Mg2Zn3S4Se (R3m)

The starting structure is that of ZnS (R3m), with 1/5 of the S replaced by Se and 2/5 of the Zn replaced by Mg in one ordered arrangement.

PBE: plane-wave DFT (VASP), gave the structure
PET-OMat-S: machine-learned potential, relaxed for itself

Computing times, on virtual CPUs of a shared server
Method | k-points | One run
PBE (VASP) | 8×8×8 | 3.2 min on 4 CPUs
PET-OMat-S | n/a | under 1 s on 1 CPU
One run is the wall time to compute the 10-atom cell from scratch, at fixed geometry with those k-points, plus any analysis of its bands, orbitals and charges, which differs between methods.

The formation energy's elemental references include the S8 molecule.

Property | Method and value
Band gap (eV) | PBE gives 1.76
Formation energy (eV/atom) | PBE gives −0.992, PET-OMat-S gives −1.000
Volume per atom (Å³) | PBE gives 21.99, PET-OMat-S gives 22.03
Bulk modulus (GPa) | PET-OMat-S gives 59
Harmonic-mean electron mass (m_e) | PBE gives 0.185
Harmonic-mean hole mass (m_e) | PBE gives 0.62

In PBE the gap is direct; the valence edge is mainly Se p; the conduction edge is mainly Zn s and S s.

At 0 K, PET-OMat-S finds no imaginary vibration in a supercell of 40 atoms.

The crystal is trigonal (R3m). Its primitive cell in extended XYZ format, in Å:
10
Lattice="-1.9775 3.4251 0 -3.955 0 0 1.9775 -1.1417 16.2325" pbc="T T T"
Mg -1.978 1.142 6.639
Mg -3.955 2.283 16.146
S 0 0 15.311
S -3.955 2.283 12.213
S -1.978 1.142 9.109
S 0 0 2.383
Zn 0 0 12.954
Zn -3.955 2.283 9.854
Zn -3.955 2.283 3.127
Se -3.955 2.283 5.601